Relaxed structures: Ti4CN3

The amount of Cl in Ti4CN3 was varied, by putting it in place of one N atom (site 2 of 2) in cells of 32 and 16 atoms. In each cell the atoms and the lattice relaxed.

Ti4CN3 (Pmmm), relaxed in PBE (CP2K):
{"group": "Pmmm", "cell": {"a": 3.02, "b": 4.258, "c": 6.046}, "sites": [["C", "1b", 0.5, 0, 0], ["N", "1d", 0.5, 0, 0.5], ["N", "2r", 0, 0.5, 0.2525], ["Ti", "1f", 0.5, 0.5, 0], ["Ti", "1h", 0.5, 0.5, 0.5], ["Ti", "2q", 0, 0, 0.2462]]}

Cl substituting for N (site 2 of 2) in Ti4CN3 (Pmmm), 8.33% Cl, relaxed in LDA (VASP):
{"group": "Fmmm", "cell": {"a": 8.488, "b": 12.02, "c": 12.04}, "sites": [["C", "8c", 0, 0.25, 0.25], ["C", "8i", 0, 0, 0.2502], ["Cl", "4b", 0, 0, 0.5], ["N", "4a", 0, 0, 0], ["N", "8h", 0, 0.2492, 0.5], ["N", "32p", 0.2492, 0.1248, 0.3763], ["Ti", "8d", 0.25, 0, 0.25], ["Ti", "8e", 0.25, 0.25, 0], ["Ti", "8f", 0.25, 0.25, 0.25], ["Ti", "8g", 0.2244, 0, 0], ["Ti", "16m", 0, 0.1246, 0.1253], ["Ti", "16m", 0, 0.1355, 0.3633]]}

Cl substituting for N (site 2 of 2) in Ti4CN3 (Pmmm), 8.33% Cl, relaxed in PBE (CP2K):
{"group": "Fmmm", "cell": {"a": 8.633, "b": 12.226, "c": 12.266}, "sites": [["C", "8c", 0, 0.25, 0.25], ["C", "8i", 0, 0, 0.25], ["Cl", "4b", 0, 0, 0.5], ["N", "4a", 0, 0, 0], ["N", "8h", 0, 0.249, 0.5], ["N", "32p", 0.2489, 0.1247, 0.3766], ["Ti", "8d", 0.25, 0, 0.25], ["Ti", "8e", 0.25, 0.25, 0], ["Ti", "8f", 0.25, 0.25, 0.25], ["Ti", "8g", 0.2224, 0, 0], ["Ti", "16m", 0, 0.1247, 0.1263], ["Ti", "16m", 0, 0.1358, 0.3619]]}

Cl substituting for N (site 2 of 2) in Ti4CN3 (Pmmm), 16.7% Cl, relaxed in LDA (VASP):
{"group": "Fmmm", "cell": {"a": 6.066, "b": 8.584, "c": 12.233}, "sites": [["C", "8i", 0, 0, 0.2564], ["Cl", "4b", 0, 0, 0.5], ["N", "4a", 0, 0, 0], ["N", "16j", 0.25, 0.25, 0.1235], ["Ti", "8c", 0, 0.25, 0.25], ["Ti", "8h", 0, 0.2222, 0], ["Ti", "16n", 0.2283, 0, 0.1377]]}

Cl substituting for N (site 2 of 2) in Ti4CN3 (Pmmm), 16.7% Cl, relaxed in PBE (CP2K):
{"group": "Fmmm", "cell": {"a": 6.169, "b": 8.742, "c": 12.497}, "sites": [["C", "8i", 0, 0, 0.256], ["Cl", "4b", 0, 0, 0.5], ["N", "4a", 0, 0, 0], ["N", "16j", 0.25, 0.25, 0.123], ["Ti", "8c", 0, 0.25, 0.25], ["Ti", "8h", 0, 0.2199, 0], ["Ti", "16n", 0.2292, 0, 0.1396]]}
